Relaxed structures: Al4CN2O

Hydrostatic pressure was applied to Al4CN2O. The atoms and the lattice relaxed at each pressure.

Al4CN2O (I-42m), relaxed in r2SCAN (VASP):
{"group": "I-42m", "cell": {"a": 4.387, "c": 8.954}, "sites": [["Al", "8i", 0.2442, 0.2442, 0.8723], ["C", "2a", 0, 0, 0], ["N", "4d", 0, 0.5, 0.25], ["O", "2b", 0, 0, 0.5]]}

Al4CN2O (I-42m), relaxed in TM (VASP):
{"group": "I-42m", "cell": {"a": 4.384, "c": 8.957}, "sites": [["Al", "8i", 0.2446, 0.2446, 0.8723], ["C", "2a", 0, 0, 0], ["N", "4d", 0, 0.5, 0.25], ["O", "2b", 0, 0, 0.5]]}

Al4CN2O (I-42m), relaxed in optB88-vdW (SIESTA):
{"group": "I-42m", "cell": {"a": 4.447, "c": 9.061}, "sites": [["Al", "8i", 0.2432, 0.2432, 0.8721], ["C", "2a", 0, 0, 0], ["N", "4d", 0, 0.5, 0.25], ["O", "2b", 0, 0, 0.5]]}

Al4CN2O (I-42m), at 3 GPa, relaxed in r2SCAN (VASP):
{"group": "I-42m", "cell": {"a": 4.364, "c": 8.913}, "sites": [["Al", "8i", 0.2445, 0.2445, 0.8724], ["C", "2a", 0, 0, 0], ["N", "4d", 0, 0.5, 0.25], ["O", "2b", 0, 0, 0.5]]}

Al4CN2O (I-42m), at 3 GPa, relaxed in PBEsol (VASP):
{"group": "I-42m", "cell": {"a": 4.372, "c": 8.938}, "sites": [["Al", "8i", 0.2449, 0.2449, 0.8723], ["C", "2a", 0, 0, 0], ["N", "4d", 0, 0.5, 0.25], ["O", "2b", 0, 0, 0.5]]}

Al4CN2O (I-42m), at 3 GPa, relaxed in TM (VASP):
{"group": "I-42m", "cell": {"a": 4.36, "c": 8.915}, "sites": [["Al", "8i", 0.2448, 0.2448, 0.8724], ["C", "2a", 0, 0, 0], ["N", "4d", 0, 0.5, 0.25], ["O", "2b", 0, 0, 0.5]]}

Al4CN2O (I-42m), at 3 GPa, relaxed in optB88-vdW (SIESTA):
{"group": "I-42m", "cell": {"a": 4.419, "c": 9.013}, "sites": [["Al", "8i", 0.2436, 0.2436, 0.8721], ["C", "2a", 0, 0, 0], ["N", "4d", 0, 0.5, 0.25], ["O", "2b", 0, 0, 0.5]]}

Al4CN2O (I-42m), at 6 GPa, relaxed in r2SCAN (VASP):
{"group": "I-42m", "cell": {"a": 4.342, "c": 8.874}, "sites": [["Al", "8i", 0.2448, 0.2448, 0.8724], ["C", "2a", 0, 0, 0], ["N", "4d", 0, 0.5, 0.25], ["O", "2b", 0, 0, 0.5]]}

Al4CN2O (I-42m), at 6 GPa, relaxed in PBEsol (VASP):
{"group": "I-42m", "cell": {"a": 4.348, "c": 8.898}, "sites": [["Al", "8i", 0.2452, 0.2452, 0.8724], ["C", "2a", 0, 0, 0], ["N", "4d", 0, 0.5, 0.25], ["O", "2b", 0, 0, 0.5]]}

Al4CN2O (I-42m), at 6 GPa, relaxed in TM (VASP):
{"group": "I-42m", "cell": {"a": 4.338, "c": 8.876}, "sites": [["Al", "8i", 0.2451, 0.2451, 0.8725], ["C", "2a", 0, 0, 0], ["N", "4d", 0, 0.5, 0.25], ["O", "2b", 0, 0, 0.5]]}

Al4CN2O (I-42m), at 6 GPa, relaxed in optB88-vdW (SIESTA):
{"group": "I-42m", "cell": {"a": 4.394, "c": 8.968}, "sites": [["Al", "8i", 0.2439, 0.2439, 0.8722], ["C", "2a", 0, 0, 0], ["N", "4d", 0, 0.5, 0.25], ["O", "2b", 0, 0, 0.5]]}

Al4CN2O (I-42m), at 9 GPa, relaxed in r2SCAN (VASP):
{"group": "I-42m", "cell": {"a": 4.321, "c": 8.838}, "sites": [["Al", "8i", 0.245, 0.245, 0.8725], ["C", "2a", 0, 0, 0], ["N", "4d", 0, 0.5, 0.25], ["O", "2b", 0, 0, 0.5]]}

Al4CN2O (I-42m), at 9 GPa, relaxed in PBEsol (VASP):
{"group": "I-42m", "cell": {"a": 4.326, "c": 8.861}, "sites": [["Al", "8i", 0.2455, 0.2455, 0.8725], ["C", "2a", 0, 0, 0], ["N", "4d", 0, 0.5, 0.25], ["O", "2b", 0, 0, 0.5]]}

Al4CN2O (I-42m), at 9 GPa, relaxed in TM (VASP):
{"group": "I-42m", "cell": {"a": 4.316, "c": 8.84}, "sites": [["Al", "8i", 0.2454, 0.2454, 0.8725], ["C", "2a", 0, 0, 0], ["N", "4d", 0, 0.5, 0.25], ["O", "2b", 0, 0, 0.5]]}

Al4CN2O (I-42m), at 9 GPa, relaxed in optB88-vdW (SIESTA):
{"group": "I-42m", "cell": {"a": 4.371, "c": 8.927}, "sites": [["Al", "8i", 0.2442, 0.2442, 0.8722], ["C", "2a", 0, 0, 0], ["N", "4d", 0, 0.5, 0.25], ["O", "2b", 0, 0, 0.5]]}

Al4CN2O (I-42m), at 12 GPa, relaxed in r2SCAN (VASP):
{"group": "I-42m", "cell": {"a": 4.301, "c": 8.804}, "sites": [["Al", "8i", 0.2452, 0.2452, 0.8726], ["C", "2a", 0, 0, 0], ["N", "4d", 0, 0.5, 0.25], ["O", "2b", 0, 0, 0.5]]}

Al4CN2O (I-42m), at 12 GPa, relaxed in PBEsol (VASP):
{"group": "I-42m", "cell": {"a": 4.305, "c": 8.826}, "sites": [["Al", "8i", 0.2457, 0.2457, 0.8725], ["C", "2a", 0, 0, 0], ["N", "4d", 0, 0.5, 0.25], ["O", "2b", 0, 0, 0.5]]}

Al4CN2O (I-42m), at 12 GPa, relaxed in TM (VASP):
{"group": "I-42m", "cell": {"a": 4.296, "c": 8.806}, "sites": [["Al", "8i", 0.2456, 0.2456, 0.8726], ["C", "2a", 0, 0, 0], ["N", "4d", 0, 0.5, 0.25], ["O", "2b", 0, 0, 0.5]]}

Al4CN2O (I-42m), at 12 GPa, relaxed in optB88-vdW (SIESTA):
{"group": "I-42m", "cell": {"a": 4.349, "c": 8.888}, "sites": [["Al", "8i", 0.2445, 0.2445, 0.8723], ["C", "2a", 0, 0, 0], ["N", "4d", 0, 0.5, 0.25], ["O", "2b", 0, 0, 0.5]]}
